Relaxed structures: InGaAl2Se6

Shear strain was applied to InGaAl2Se6 between [0001] and [1-100]. The strain is the decrease of the right angle between them, in hundredths of a radian. Only the atoms relaxed in the strained cells.

InGaAl2Se6 (R3), +1.12% shear strain between [0001] and [1-100], relaxed in PBEsol (GPAW):
10
Lattice="-5.8837 -1.9206 3.2697 -5.8519 3.7426 0 -5.8837 -1.9206 -3.2697" pbc="T T T"
Se -7.344 0.253 -2.182
Se -10.349 -2 -1.255
Se -10.324 1.995 -1.049
Al -14.998 -0.089 0.002
Ga -11.421 -0.06 0
Al -6.103 -0.039 0
In -2.496 -0.008 -0.001
Se -7.369 -2.071 0.826
Se -7.343 1.695 1.346
Se -10.349 -0.17 2.313

InGaAl2Se6 (R3), +2.25% shear strain between [0001] and [1-100], relaxed in PBEsol (GPAW):
10
Lattice="-5.8944 -1.9538 3.2697 -5.8306 3.7095 0 -5.8944 -1.9538 -3.2697" pbc="T T T"
Se -7.336 0.209 -2.187
Se -10.358 -2.059 -1.256
Se -10.306 1.932 -1.044
Al -14.999 -0.179 0.004
Ga -11.421 -0.12 -0.001
Al -6.104 -0.078 0
In -2.495 -0.016 -0.003
Se -7.387 -2.108 0.822
Se -7.334 1.654 1.347
Se -10.358 -0.225 2.318

InGaAl2Se6 (R3), +3.38% shear strain between [0001] and [1-100], relaxed in PBEsol (GPAW):
10
Lattice="-5.905 -1.9869 3.2697 -5.8092 3.6763 0 -5.905 -1.9869 -3.2697" pbc="T T T"
Se -7.327 0.164 -2.192
Se -10.367 -2.117 -1.257
Se -10.289 1.87 -1.038
Al -15.001 -0.27 0.006
Ga -11.42 -0.18 -0.001
Al -6.105 -0.117 0
In -2.494 -0.024 -0.004
Se -7.404 -2.146 0.817
Se -7.325 1.613 1.348
Se -10.366 -0.28 2.322
